Relaxed structures: Au3AgZn4

Hydrostatic pressure was applied to Au3AgZn4. The atoms and the lattice relaxed at each pressure.

Au3AgZn4 (R-3m), relaxed in r2SCAN+SOC:
{"group": "R-3m", "cell": {"a": 4.444, "c": 21.755}, "sites": [["Ag", "3a", 0, 0, 0], ["Au", "3b", 0, 0, 0.5], ["Au", "6c", 0, 0, 0.2541], ["Zn", "6c", 0, 0, 0.1273], ["Zn", "6c", 0, 0, 0.3772]]}

Au3AgZn4 (R-3m), at 5 GPa, relaxed in r2SCAN:
{"group": "R-3m", "cell": {"a": 4.396, "c": 21.561}, "sites": [["Ag", "3a", 0, 0, 0], ["Au", "3b", 0, 0, 0.5], ["Au", "6c", 0, 0, 0.2535], ["Zn", "6c", 0, 0, 0.1267], ["Zn", "6c", 0, 0, 0.3767]]}

Au3AgZn4 (R-3m), at 5 GPa, relaxed in PBEsol:
{"group": "R-3m", "cell": {"a": 4.369, "c": 21.422}, "sites": [["Ag", "3a", 0, 0, 0], ["Au", "3b", 0, 0, 0.5], ["Au", "6c", 0, 0, 0.2529], ["Zn", "6c", 0, 0, 0.1263], ["Zn", "6c", 0, 0, 0.3763]]}

Au3AgZn4 (R-3m), at 5 GPa, relaxed in r2SCAN+SOC:
{"group": "R-3m", "cell": {"a": 4.392, "c": 21.502}, "sites": [["Ag", "3a", 0, 0, 0], ["Au", "3b", 0, 0, 0.5], ["Au", "6c", 0, 0, 0.2535], ["Zn", "6c", 0, 0, 0.1268], ["Zn", "6c", 0, 0, 0.3767]]}

Au3AgZn4 (R-3m), at 10 GPa, relaxed in r2SCAN:
{"group": "R-3m", "cell": {"a": 4.352, "c": 21.346}, "sites": [["Ag", "3a", 0, 0, 0], ["Au", "3b", 0, 0, 0.5], ["Au", "6c", 0, 0, 0.2531], ["Zn", "6c", 0, 0, 0.1264], ["Zn", "6c", 0, 0, 0.3764]]}

Au3AgZn4 (R-3m), at 10 GPa, relaxed in PBEsol:
{"group": "R-3m", "cell": {"a": 4.328, "c": 21.22}, "sites": [["Ag", "3a", 0, 0, 0], ["Au", "3b", 0, 0, 0.5], ["Au", "6c", 0, 0, 0.2525], ["Zn", "6c", 0, 0, 0.126], ["Zn", "6c", 0, 0, 0.376]]}

Au3AgZn4 (R-3m), at 10 GPa, relaxed in r2SCAN+SOC:
{"group": "R-3m", "cell": {"a": 4.349, "c": 21.294}, "sites": [["Ag", "3a", 0, 0, 0], ["Au", "3b", 0, 0, 0.5], ["Au", "6c", 0, 0, 0.253], ["Zn", "6c", 0, 0, 0.1264], ["Zn", "6c", 0, 0, 0.3764]]}

Au3AgZn4 (R-3m), at 20 GPa, relaxed in r2SCAN:
{"group": "R-3m", "cell": {"a": 4.281, "c": 20.997}, "sites": [["Ag", "3a", 0, 0, 0], ["Au", "3b", 0, 0, 0.5], ["Au", "6c", 0, 0, 0.2525], ["Zn", "6c", 0, 0, 0.1259], ["Zn", "6c", 0, 0, 0.3759]]}

Au3AgZn4 (R-3m), at 20 GPa, relaxed in PBEsol:
{"group": "R-3m", "cell": {"a": 4.26, "c": 20.888}, "sites": [["Ag", "3a", 0, 0, 0], ["Au", "3b", 0, 0, 0.5], ["Au", "6c", 0, 0, 0.2521], ["Zn", "6c", 0, 0, 0.1256], ["Zn", "6c", 0, 0, 0.3756]]}

Au3AgZn4 (R-3m), at 20 GPa, relaxed in r2SCAN+SOC:
{"group": "R-3m", "cell": {"a": 4.278, "c": 20.956}, "sites": [["Ag", "3a", 0, 0, 0], ["Au", "3b", 0, 0, 0.5], ["Au", "6c", 0, 0, 0.2525], ["Zn", "6c", 0, 0, 0.126], ["Zn", "6c", 0, 0, 0.376]]}

Au3AgZn4 (R-3m), at 20 GPa, relaxed in HSE06:
{"group": "R-3m", "cell": {"a": 4.299, "c": 21.061}, "sites": [["Ag", "3a", 0, 0, 0], ["Au", "3b", 0, 0, 0.5], ["Au", "6c", 0, 0, 0.252], ["Zn", "6c", 0, 0, 0.1258], ["Zn", "6c", 0, 0, 0.3759]]}
